Relaxed structures: Si

One point defect at a time was put into pure Si: Si vacancy; H interstitial; O interstitial. The perfect cell has 32 atoms. Its lattice was held, and the atoms relaxed.

A neutral Si vacancy in Si (Ia-3), 32-atom cell, relaxed in PBEsol (VASP):
{"group": "R3", "cell": {"a": 9.344, "c": 22.887}, "sites": [["Si", "3a", 0, 0, 0.0765], ["Si", "3a", 0, 0, 0.1782], ["Si", "3a", 0, 0, 0.325], ["Si", "3a", 0, 0, 0.4286], ["Si", "3a", 0, 0, 0.5747], ["Si", "3a", 0, 0, 0.6765], ["Si", "3a", 0, 0, 0.8768], ["Si", "9b", 0.0225, 0.2464, 0.9366], ["Si", "9b", 0.0301, 0.264, 0.1918], ["Si", "9b", 0.0342, 0.269, 0.6889], ["Si", "9b", 0.0411, 0.2751, 0.4428], ["Si", "9b", 0.0987, 0.7013, 0.731], ["Si", "9b", 0.0991, 0.7071, 0.9773], ["Si", "9b", 0.0999, 0.6977, 0.228], ["Si", "9b", 0.109, 0.6885, 0.4835]]}

A neutral H interstitial in Si (Ia-3), 32-atom cell, relaxed in PBEsol (VASP):
{"group": "R-3", "cell": {"a": 9.344, "c": 22.887}, "sites": [["H", "3a", 0, 0, 0], ["Si", "6c", 0, 0, 0.0748], ["Si", "6c", 0, 0, 0.181], ["Si", "6c", 0, 0, 0.3177], ["Si", "6c", 0, 0, 0.4211], ["Si", "18f", 0.0194, 0.7602, 0.4393], ["Si", "18f", 0.0234, 0.7593, 0.9385], ["Si", "18f", 0.0382, 0.7672, 0.6915], ["Si", "18f", 0.0426, 0.7731, 0.1914]]}

A neutral O interstitial in Si (Ia-3), 32-atom cell, relaxed in PBEsol (VASP):
{"group": "C2", "cell": {"a": 13.214, "b": 13.214, "c": 9.344, "beta": 135.0}, "sites": [["O", "2a", 0, 0.837, 0], ["Si", "4c", 0.0197, 0.3067, 0.8954], ["Si", "4c", 0.0205, 0.0588, 0.3964], ["Si", "4c", 0.0254, 0.5526, 0.402], ["Si", "4c", 0.0492, 0.797, 0.889], ["Si", "4c", 0.1187, 0.4574, 0.9003], ["Si", "4c", 0.1226, 0.0458, 0.0921], ["Si", "4c", 0.1243, 0.3048, 0.6007], ["Si", "4c", 0.125, 0.7003, 0.4052], ["Si", "4c", 0.1256, 0.5605, 0.1104], ["Si", "4c", 0.1264, 0.8046, 0.6092], ["Si", "4c", 0.1271, 0.204, 0.3988], ["Si", "4c", 0.133, 0.9531, 0.8878], ["Si", "4c", 0.2185, 0.1996, 0.0966], ["Si", "4c", 0.2238, 0.9531, 0.5978], ["Si", "4c", 0.2279, 0.4518, 0.6044], ["Si", "4c", 0.2488, 0.6944, 0.1205]]}
